Monoclinic Ba3MgCd3Au4 from first principles

Ba3MgCd3Au4 was derived from Ba3Mg4Au4 (Immm) by replacing 75% of the Mg by Cd in an ordered pattern.

Method
Structure relaxed by r2SCAN in the program VASP. Relaxed separately: PBEsol (GPAW) and the machine-learned potential SevenNet-0.

Computing times, on virtual CPUs of a shared Intel Xeon server
Method | k-points | One run
r2SCAN (VASP) | 7×7×7 | not given
r2SCAN (GPAW) | 7×7×7 | 29 min on 8 CPUs
PBEsol (GPAW) | 7×7×7 | 11 min on 8 CPUs
SevenNet-0 | n/a | under 1 s on 1 CPU
One run is the wall time to compute the 11-atom cell from scratch, at fixed geometry with those k-points, plus any analysis of its bands, orbitals and charges, which differs between methods.

The density of states is a broadened average over interpolated bands, and can be 20% or more from the value at the Fermi level itself.

Structure
Monoclinic, Cm (No. 8), with a = 17.762 Å, b = 4.583 Å, c = 8.304 Å, β = 117.7°
Cd 2a (0.3262, 0, 0.014), 2a (0.6739, 0, 0.990), 2a (0.3224, 0, 0.627)
Mg 2a (0.6791, 0, 0.370)
Ba 2a (0.9973, 0, 0.995), 2a (0.8788, 0, 0.371), 2a (0.1225, 0, 0.632)
Au 2a (0.5072, 0, 0.300), 2a (0.4986, 0, 0.701), 2a (0.2195, 0, 0.230), 2a (0.7746, 0, 0.770)

Stability
At 0 K, SevenNet-0 finds no imaginary vibration in a supercell of 44 atoms. Its r2SCAN energy of mixing from Ba3Mg4Au4 and Ba3Cd4Au4 in the Immm structure is −6 meV/atom.

Properties
Property | r2SCAN | PBEsol | SevenNet-0
Formation energy (eV/atom) | −0.623 | −0.548 | −0.595
Volume per atom (Å³) | 27.21 | 26.18 | 28.29
Bulk modulus (GPa) | n/a | n/a | 38
Density of states within 0.4 eV of E_F (states/eV per atom) | 0.50 | 0.52 | n/a

It has no band gap in r2SCAN.